Relaxed structures: Hf3MoC4

Biaxial strain was applied to Hf3MoC4 in the (0001) plane. Positive strain is tensile. Indices refer to the conventional cell of the ordered crystal (R-3m). On the cubic axes of the simpler crystal in which Mo and Hf aren't told apart, (0001) is of the type {111}. The atoms and the rest of the lattice relaxed, so that the only stress is the imposed one.

Hf3MoC4 (R-3m), +0.75% biaxial strain in the (0001) plane, relaxed in PBEsol (VASP):
{"group": "R-3m", "cell": {"a": 3.228, "c": 31.215}, "sites": [["C", "6c", 0, 0, 0.1238], ["C", "6c", 0, 0, 0.3716], ["Hf", "3b", 0, 0, 0.5], ["Hf", "6c", 0, 0, 0.2523], ["Mo", "3a", 0, 0, 0]]}

Hf3MoC4 (R-3m), +1.5% biaxial strain in the (0001) plane, relaxed in PBEsol (VASP):
{"group": "R-3m", "cell": {"a": 3.252, "c": 31.065}, "sites": [["C", "6c", 0, 0, 0.1238], ["C", "6c", 0, 0, 0.3716], ["Hf", "3b", 0, 0, 0.5], ["Hf", "6c", 0, 0, 0.2525], ["Mo", "3a", 0, 0, 0]]}

Hf3MoC4 (R-3m), +2.25% biaxial strain in the (0001) plane, relaxed in PBEsol (VASP):
{"group": "R-3m", "cell": {"a": 3.276, "c": 30.919}, "sites": [["C", "6c", 0, 0, 0.1237], ["C", "6c", 0, 0, 0.3715], ["Hf", "3b", 0, 0, 0.5], ["Hf", "6c", 0, 0, 0.2526], ["Mo", "3a", 0, 0, 0]]}

Hf3MoC4 (R-3m), +2.25% biaxial strain in the (0001) plane, other dimensions held, relaxed in PBEsol (VASP):
{"group": "R-3m", "cell": {"a": 3.276, "c": 31.365}, "sites": [["C", "6c", 0, 0, 0.1237], ["C", "6c", 0, 0, 0.3716], ["Hf", "3b", 0, 0, 0.5], ["Hf", "6c", 0, 0, 0.2525], ["Mo", "3a", 0, 0, 0]]}
